Relaxed structures: Sr2Cu2ZnO2S2

Films of Sr2Cu2ZnO2S2 with (100) faces were cut to different thicknesses. Each has the bulk's composition, and bare surfaces. The in-plane lattice was held at the bulk's, and all atoms relaxed.

Sr2Cu2ZnO2S2 (I4/mmm), relaxed in PBEsol (our DFT code):
{"group": "I4/mmm", "cell": {"a": 3.967, "c": 17.463}, "sites": [["Cu", "4d", 0, 0.5, 0.25], ["O", "4c", 0, 0.5, 0], ["S", "4e", 0, 0, 0.1738], ["Sr", "4e", 0, 0, 0.4073], ["Zn", "2a", 0, 0, 0]]}

Sr2Cu2ZnO2S2 (I4/mmm), relaxed in r2SCAN+D3(BJ)-ATM (our DFT code):
{"group": "I4/mmm", "cell": {"a": 3.979, "c": 17.627}, "sites": [["Cu", "4d", 0, 0.5, 0.25], ["O", "4c", 0, 0.5, 0], ["S", "4e", 0, 0, 0.1735], ["Sr", "4e", 0, 0, 0.4078], ["Zn", "2a", 0, 0, 0]]}

Sr2Cu2ZnO2S2 (I4/mmm), relaxed in vdW-DF-cx (SIESTA):
{"group": "I4/mmm", "cell": {"a": 4.003, "c": 17.499}, "sites": [["Cu", "4d", 0, 0.5, 0.25], ["O", "4c", 0, 0.5, 0], ["S", "4e", 0, 0, 0.1718], ["Sr", "4e", 0, 0, 0.4071], ["Zn", "2a", 0, 0, 0]]}

The (100) surface of Sr2Cu2ZnO2S2 (I4/mmm), 4.0 Å film, relaxed in HSE06 (our DFT code):
18
Lattice="17.8181 0 0 0 4.0044 0 0 0 14.9834" pbc="T T F"
O 0 0 4.592
Sr 1.626 2.002 4.912
Sr 16.192 2.002 4.912
S 3.191 0 6.296
S 14.627 0 6.296
Zn 0 0 6.646
O 0 2.002 6.677
Cu 3.945 2.002 7.011
Cu 13.873 2.002 7.011
Cu 4.964 0 7.973
Cu 12.854 0 7.973
O 8.909 0 8.306
Zn 8.909 2.002 8.338
S 5.718 2.002 8.687
S 12.1 2.002 8.687
Sr 7.283 0 10.072
Sr 10.535 0 10.072
O 8.909 2.002 10.391

The (100) surface of Sr2Cu2ZnO2S2 (I4/mmm), 4.0 Å film, relaxed in PBEsol (our DFT code):
18
Lattice="17.4632 0 0 0 3.9669 0 0 0 14.9834" pbc="T T F"
O 0 0 4.564
Sr 1.608 1.983 4.913
Sr 15.855 1.983 4.913
S 3.023 0 6.453
S 14.44 0 6.453
Zn 0 0 6.651
O 0 1.983 6.661
Cu 3.81 1.983 7.092
Cu 13.654 1.983 7.092
Cu 4.922 0 7.891
Cu 12.541 0 7.891
O 8.732 0 8.322
Zn 8.732 1.983 8.332
S 5.709 1.983 8.53
S 11.754 1.983 8.53
Sr 7.123 0 10.07
Sr 10.34 0 10.07
O 8.732 1.983 10.42

The (100) surface of Sr2Cu2ZnO2S2 (I4/mmm), 4.0 Å film, relaxed in r2SCAN (our DFT code):
18
Lattice="17.7723 0 0 0 3.9905 0 0 0 14.9834" pbc="T T F"
O 0 0 4.592
Sr 1.629 1.995 4.914
Sr 16.144 1.995 4.914
S 3.146 0 6.372
S 14.627 0 6.372
Zn 0 0 6.659
O 0 1.995 6.685
Cu 3.914 1.995 7.053
Cu 13.858 1.995 7.053
Cu 4.972 0 7.931
Cu 12.8 0 7.931
O 8.886 0 8.299
Zn 8.886 1.995 8.324
S 5.741 1.995 8.611
S 12.032 1.995 8.611
Sr 7.258 0 10.069
Sr 10.515 0 10.069
O 8.886 1.995 10.392

The (100) surface of Sr2Cu2ZnO2S2 (I4/mmm), 4.0 Å film, relaxed in r2SCAN+D3(BJ)-ATM (our DFT code):
18
Lattice="17.6277 0 0 0 3.9787 0 0 0 14.9834" pbc="T T F"
O 0 0 4.562
Sr 1.622 1.989 4.891
Sr 16.006 1.989 4.891
S 3.095 0 6.393
S 14.533 0 6.393
Zn 0 0 6.645
O 0 1.989 6.663
Cu 3.867 1.989 7.068
Cu 13.761 1.989 7.068
Cu 4.947 0 7.915
Cu 12.68 0 7.915
O 8.814 0 8.32
Zn 8.814 1.989 8.338
S 5.719 1.989 8.59
S 11.908 1.989 8.59
Sr 7.192 0 10.092
Sr 10.436 0 10.092
O 8.814 1.989 10.421

The (100) surface of Sr2Cu2ZnO2S2 (I4/mmm), 6.0 Å film, relaxed in HSE06 (our DFT code):
27
Lattice="17.8181 0 0 0 4.0044 0 0 0 16.9669" pbc="T T F"
O 0 0 6.325
S 5.327 2.002 6.324
S 12.491 2.002 6.324
O 8.909 0 6.519
Zn 8.909 2.002 6.452
Sr 1.64 2.002 6.581
Sr 16.178 2.002 6.581
Cu 4.48 0 6.854
Cu 13.338 0 6.854
Zn 0 0 8.483
S 2.7 0 8.483
Sr 7.304 0 8.483
Sr 10.514 0 8.483
S 15.118 0 8.483
O 0 2.002 8.483
Cu 4.798 2.002 8.483
O 8.909 2.002 8.483
Cu 13.021 2.002 8.483
Cu 4.48 0 10.113
Cu 13.338 0 10.113
O 8.909 0 10.448
Sr 1.64 2.002 10.386
Sr 16.178 2.002 10.386
Zn 8.909 2.002 10.515
O 0 0 10.642
S 5.327 2.002 10.643
S 12.491 2.002 10.643

The (100) surface of Sr2Cu2ZnO2S2 (I4/mmm), 6.0 Å film, relaxed in PBEsol (our DFT code):
27
Lattice="17.4632 0 0 0 3.9669 0 0 0 16.9669" pbc="T T F"
O 0 0 6.316
S 5.204 1.983 6.335
S 12.259 1.983 6.335
O 8.732 0 6.526
Zn 8.732 1.983 6.45
Sr 1.631 1.983 6.572
Sr 15.833 1.983 6.572
Cu 4.379 0 6.939
Cu 13.084 0 6.939
Zn 0 0 8.483
S 2.637 0 8.483
Sr 7.141 0 8.483
Sr 10.322 0 8.483
S 14.826 0 8.483
O 0 1.983 8.483
Cu 4.667 1.983 8.483
O 8.732 1.983 8.483
Cu 12.796 1.983 8.483
Cu 4.379 0 10.028
Cu 13.084 0 10.028
O 8.732 0 10.441
Sr 1.631 1.983 10.395
Sr 15.833 1.983 10.395
Zn 8.732 1.983 10.516
S 5.204 1.983 10.632
S 12.259 1.983 10.632
O 0 0 10.65

The (100) surface of Sr2Cu2ZnO2S2 (I4/mmm), 6.0 Å film, relaxed in r2SCAN (our DFT code):
27
Lattice="17.7723 0 0 0 3.9905 0 0 0 16.9669" pbc="T T F"
O 0 0 6.314
S 5.285 1.995 6.327
S 12.488 1.995 6.327
O 8.886 0 6.514
Zn 8.886 1.995 6.451
Sr 1.645 1.995 6.561
Sr 16.127 1.995 6.561
Cu 4.456 0 6.945
Cu 13.316 0 6.945
Zn 0 0 8.483
S 2.676 0 8.483
Sr 7.278 0 8.483
Sr 10.494 0 8.483
S 15.096 0 8.483
O 0 1.995 8.483
Cu 4.814 1.995 8.483
O 8.886 1.995 8.483
Cu 12.959 1.995 8.483
Cu 4.456 0 10.022
Cu 13.316 0 10.022
Sr 1.645 1.995 10.406
Sr 16.127 1.995 10.406
O 8.886 0 10.453
Zn 8.886 1.995 10.516
S 5.285 1.995 10.64
S 12.488 1.995 10.64
O 0 0 10.653

The (100) surface of Sr2Cu2ZnO2S2 (I4/mmm), 6.0 Å film, relaxed in r2SCAN+D3(BJ)-ATM (our DFT code):
27
Lattice="17.6277 0 0 0 3.9787 0 0 0 16.9669" pbc="T T F"
O 0 0 6.308
S 5.26 1.989 6.329
S 12.368 1.989 6.329
Zn 8.814 1.989 6.448
O 8.814 0 6.509
Sr 1.641 1.989 6.556
Sr 15.987 1.989 6.556
Cu 4.427 0 6.94
Cu 13.201 0 6.94
Zn 0 0 8.483
S 2.661 0 8.483
Sr 7.216 0 8.483
Sr 10.412 0 8.483
S 14.967 0 8.483
O 0 1.989 8.483
Cu 4.753 1.989 8.483
O 8.814 1.989 8.483
Cu 12.874 1.989 8.483
Cu 4.427 0 10.027
Cu 13.201 0 10.027
Sr 1.641 1.989 10.411
Sr 15.987 1.989 10.411
O 8.814 0 10.457
Zn 8.814 1.989 10.519
S 5.26 1.989 10.638
S 12.368 1.989 10.638
O 0 0 10.658

The (100) surface of Sr2Cu2ZnO2S2 (I4/mmm), 7.9 Å film, relaxed in HSE06 (our DFT code):
36
Lattice="17.8181 0 0 0 4.0044 0 0 0 18.9503" pbc="T T F"
O 8.909 0 6.044
Zn 8.909 2.002 6.022
S 5.154 2.002 6.347
S 12.664 2.002 6.347
O 0 0 6.679
Cu 4.353 0 6.896
Cu 13.465 0 6.896
Sr 1.612 2.002 6.907
Sr 16.206 2.002 6.907
Sr 7.276 0 7.996
Sr 10.542 0 7.996
O 8.909 2.002 8.021
Cu 4.469 2.002 8.59
Cu 13.349 2.002 8.59
Zn 0 0 8.839
S 2.813 0 8.757
S 15.005 0 8.757
O 0 2.002 8.813
O 8.909 0 10.137
Zn 8.909 2.002 10.111
S 6.096 2.002 10.193
S 11.722 2.002 10.193
Cu 4.44 0 10.36
Cu 13.378 0 10.36
O 0 0 10.929
Sr 1.633 2.002 10.954
Sr 16.185 2.002 10.954
Sr 7.297 0 12.044
Sr 10.522 0 12.044
Cu 4.556 2.002 12.054
Cu 13.262 2.002 12.054
O 8.909 2.002 12.271
S 3.755 0 12.604
S 14.064 0 12.604
Zn 0 0 12.928
O 0 2.002 12.906

The (100) surface of Sr2Cu2ZnO2S2 (I4/mmm), 7.9 Å film, relaxed in PBEsol (our DFT code):
36
Lattice="17.4632 0 0 0 3.9669 0 0 0 18.9503" pbc="T T F"
Zn 8.732 1.983 6.028
O 8.732 0 6.063
S 4.972 1.983 6.383
S 12.491 1.983 6.383
O 0 0 6.656
Sr 1.605 1.983 6.883
Sr 15.858 1.983 6.883
Cu 4.228 0 7.03
Cu 13.235 0 7.03
Sr 7.119 0 8.017
Sr 10.344 0 8.017
O 8.732 1.983 8.025
Cu 4.381 1.983 8.634
Cu 13.082 1.983 8.634
Zn 0 0 8.82
S 2.717 0 8.789
S 14.746 0 8.789
O 0 1.983 8.804
O 8.732 0 10.146
Zn 8.732 1.983 10.131
S 6.014 1.983 10.161
S 11.449 1.983 10.161
Cu 4.35 0 10.316
Cu 13.113 0 10.316
O 0 0 10.925
Sr 1.612 1.983 10.934
Sr 15.851 1.983 10.934
Cu 4.504 1.983 11.921
Cu 12.96 1.983 11.921
Sr 7.127 0 12.067
Sr 10.336 0 12.067
O 8.732 1.983 12.294
S 3.759 0 12.567
S 13.704 0 12.567
Zn 0 0 12.922
O 0 1.983 12.888

The (100) surface of Sr2Cu2ZnO2S2 (I4/mmm), 7.9 Å film, relaxed in r2SCAN (our DFT code):
36
Lattice="17.7723 0 0 0 3.9905 0 0 0 18.9503" pbc="T T F"
O 8.886 0 6.031
Zn 8.886 1.995 6.012
S 5.067 1.995 6.366
S 12.705 1.995 6.366
O 0 0 6.668
Sr 1.62 1.995 6.882
Sr 16.153 1.995 6.882
Cu 4.314 0 7.011
Cu 13.458 0 7.011
Sr 7.254 0 7.994
Sr 10.518 0 7.994
O 8.886 1.995 8.008
Cu 4.495 1.995 8.623
Cu 13.277 1.995 8.623
Zn 0 0 8.836
S 2.77 0 8.78
S 15.002 0 8.78
O 0 1.995 8.817
O 8.886 0 10.133
Zn 8.886 1.995 10.115
S 6.116 1.995 10.171
S 11.656 1.995 10.171
Cu 4.391 0 10.328
Cu 13.381 0 10.328
O 0 0 10.942
Sr 1.632 1.995 10.957
Sr 16.14 1.995 10.957
Cu 4.572 1.995 11.939
Cu 13.2 1.995 11.939
Sr 7.266 0 12.068
Sr 10.506 0 12.068
O 8.886 1.995 12.283
S 3.819 0 12.584
S 13.954 0 12.584
Zn 0 0 12.938
O 0 1.995 12.919

The (100) surface of Sr2Cu2ZnO2S2 (I4/mmm), 7.9 Å film, relaxed in r2SCAN+D3(BJ)-ATM (our DFT code):
36
Lattice="17.6277 0 0 0 3.9787 0 0 0 18.9503" pbc="T T F"
O 8.814 0 6.044
Zn 8.814 1.989 6.026
S 5.05 1.989 6.374
S 12.577 1.989 6.374
O 0 0 6.645
Sr 1.613 1.989 6.865
Sr 16.014 1.989 6.865
Cu 4.285 0 7.015
Cu 13.343 0 7.015
Sr 7.191 0 8.008
Sr 10.437 0 8.008
O 8.814 1.989 8.025
Cu 4.439 1.989 8.628
Cu 13.189 1.989 8.628
Zn 0 0 8.824
S 2.75 0 8.776
S 14.878 0 8.776
O 0 1.989 8.797
Zn 8.814 1.989 10.126
O 8.814 0 10.153
S 6.064 1.989 10.174
S 11.564 1.989 10.174
Cu 4.375 0 10.323
Cu 13.253 0 10.323
O 0 0 10.925
Sr 1.623 1.989 10.942
Sr 16.004 1.989 10.942
Cu 4.529 1.989 11.935
Cu 13.099 1.989 11.935
Sr 7.2 0 12.086
Sr 10.427 0 12.086
O 8.814 1.989 12.305
S 3.764 0 12.576
S 13.864 0 12.576
Zn 0 0 12.924
O 0 1.989 12.906

The (100) surface of Sr2Cu2ZnO2S2 (I4/mmm), 7.9 Å film, relaxed in vdW-DF-cx (SIESTA):
36
Lattice="17.4968 0 0 0 4.0032 0 0 0 18.9503" pbc="T T F"
Zn 8.748 2.002 6.039
O 8.748 0 6.088
S 5.057 2.002 6.341
S 12.44 2.002 6.341
O 0 0 6.588
Sr 1.621 2.002 6.822
Sr 15.876 2.002 6.822
Cu 4.251 0 7.001
Cu 13.246 0 7.001
Sr 7.131 0 8.046
Sr 10.366 0 8.046
O 8.748 2.002 8.066
Cu 4.363 2.002 8.629
Cu 13.134 2.002 8.629
O 0 2.002 8.75
Zn 0 0 8.771
S 2.709 0 8.768
S 14.788 0 8.768
O 8.748 0 10.201
S 6.039 2.002 10.182
Zn 8.748 2.002 10.179
S 11.458 2.002 10.182
Cu 4.385 0 10.321
Cu 13.112 0 10.321
O 0 0 10.884
Sr 1.618 2.002 10.904
Sr 15.879 2.002 10.904
Cu 4.498 2.002 11.949
Cu 12.999 2.002 11.949
Sr 7.128 0 12.129
Sr 10.369 0 12.129
O 8.748 2.002 12.362
S 3.691 0 12.609
S 13.806 0 12.609
Zn 0 0 12.911
O 0 2.002 12.862
